Relaxed structures: Na3ErCl6

Films of Na3ErCl6 with (010) faces were cut to different thicknesses. Each has the bulk's composition, and bare surfaces. The in-plane lattice was held at the bulk's, and all atoms relaxed.

Na3ErCl6 (P21/c), spin-polarized, relaxed in PBEsol:
{"group": "P2_1/c", "cell": {"a": 6.731, "b": 7.25, "c": 12.006, "beta": 123.26}, "sites": [["Cl", "4e", 0.1183, 0.682, 0.9307], ["Cl", "4e", 0.2524, 0.1967, 0.9219], ["Cl", "4e", 0.4043, 0.5653, 0.7612], ["Er", "2d", 0.5, 0, 0.5], ["Na", "2a", 0, 0, 0], ["Na", "4e", 0.2117, 0.5831, 0.2438]]}

The (010) surface of Na3ErCl6 (P21/c), 3.6 Å film, spin-polarized, relaxed in PBEsol:
10
Lattice="6.7296 0.0044 0 -0.1668 10.0431 0 0 0 15.854" pbc="T T F"
Cl 1.105 5.181 6.537
Cl 1.161 0.682 6.944
Cl 4.112 2.316 7.223
Na 6.643 3.128 7.604
Er 3.365 0.002 7.927
Na 3.281 5.024 7.927
Na -0.08 6.92 8.25
Cl 2.45 7.732 8.631
Cl 5.402 9.366 8.91
Cl 5.457 4.866 9.317

The (010) surface of Na3ErCl6 (P21/c), 7.3 Å film, spin-polarized, relaxed in PBEsol:
20
Lattice="6.7296 0.0044 0 -0.1668 10.0431 0 0 0 19.4802" pbc="T T F"
Cl 2.166 9.33 6.314
Cl 3.805 2.365 7.122
Na 0.409 7.466 7.303
Na 6.547 2.348 7.754
Cl 5.639 9.671 7.892
Cl 0.75 4.93 8.309
Er 3.346 0.154 8.48
Na 3.279 4.343 8.946
Cl 1.905 8.064 9.384
Cl 4.885 6.589 9.726
Cl 1.604 1.566 9.755
Cl 5.354 3.045 10.096
Na 6.561 9.366 10.535
Er 6.627 5.177 11.001
Cl 4.031 9.953 11.171
Cl 2.358 4.648 11.588
Na 3.099 7.367 11.727
Na 3.857 2.446 12.178
Cl 0.357 7.384 12.358
Cl 5.614 4.31 13.166
